Relaxed structures: NbCr2

Hydrostatic pressure was applied to NbCr2. The atoms and the lattice relaxed at each pressure.

NbCr2 (Fd-3m), relaxed in mBEEF (VASP):
{"group": "Fd-3m", "origin": 2, "cell": {"a": 6.843}, "sites": [["Cr", "16c", 0, 0, 0], ["Nb", "8b", 0.125, 0.125, 0.625]]}

NbCr2 (Fd-3m), at 1.5 GPa, relaxed in r2SCAN (VASP):
{"group": "Fd-3m", "origin": 2, "cell": {"a": 6.883}, "sites": [["Cr", "16d", 0, 0, 0.5], ["Nb", "8a", 0.125, 0.125, 0.125]]}

NbCr2 (Fd-3m), at 1.5 GPa, relaxed in PBEsol (GPAW):
{"group": "Fd-3m", "origin": 2, "cell": {"a": 6.855}, "sites": [["Cr", "16d", 0, 0, 0.5], ["Nb", "8a", 0.125, 0.125, 0.125]]}

NbCr2 (Fd-3m), at 1.5 GPa, relaxed in mBEEF (VASP):
{"group": "Fd-3m", "origin": 2, "cell": {"a": 6.829}, "sites": [["Cr", "16d", 0, 0, 0.5], ["Nb", "8a", 0.125, 0.125, 0.125]]}

NbCr2 (Fd-3m), at 3 GPa, relaxed in r2SCAN (VASP):
{"group": "Fd-3m", "origin": 2, "cell": {"a": 6.87}, "sites": [["Cr", "16c", 0, 0, 0], ["Nb", "8b", 0.125, 0.125, 0.625]]}

NbCr2 (Fd-3m), at 3 GPa, relaxed in PBEsol (GPAW):
{"group": "Fd-3m", "origin": 2, "cell": {"a": 6.842}, "sites": [["Cr", "16c", 0, 0, 0], ["Nb", "8b", 0.125, 0.125, 0.625]]}

NbCr2 (Fd-3m), at 3 GPa, relaxed in mBEEF (VASP):
{"group": "Fd-3m", "origin": 2, "cell": {"a": 6.815}, "sites": [["Cr", "16c", 0, 0, 0], ["Nb", "8b", 0.125, 0.125, 0.625]]}

NbCr2 (Fd-3m), at 4.5 GPa, relaxed in r2SCAN (VASP):
{"group": "Fd-3m", "origin": 2, "cell": {"a": 6.857}, "sites": [["Cr", "16c", 0, 0, 0], ["Nb", "8b", 0.125, 0.125, 0.625]]}

NbCr2 (Fd-3m), at 4.5 GPa, relaxed in PBEsol (GPAW):
{"group": "Fd-3m", "origin": 2, "cell": {"a": 6.829}, "sites": [["Cr", "16c", 0, 0, 0], ["Nb", "8b", 0.125, 0.125, 0.625]]}

NbCr2 (Fd-3m), at 4.5 GPa, relaxed in mBEEF (VASP):
{"group": "Fd-3m", "origin": 2, "cell": {"a": 6.802}, "sites": [["Cr", "16d", 0, 0, 0.5], ["Nb", "8a", 0.125, 0.125, 0.125]]}
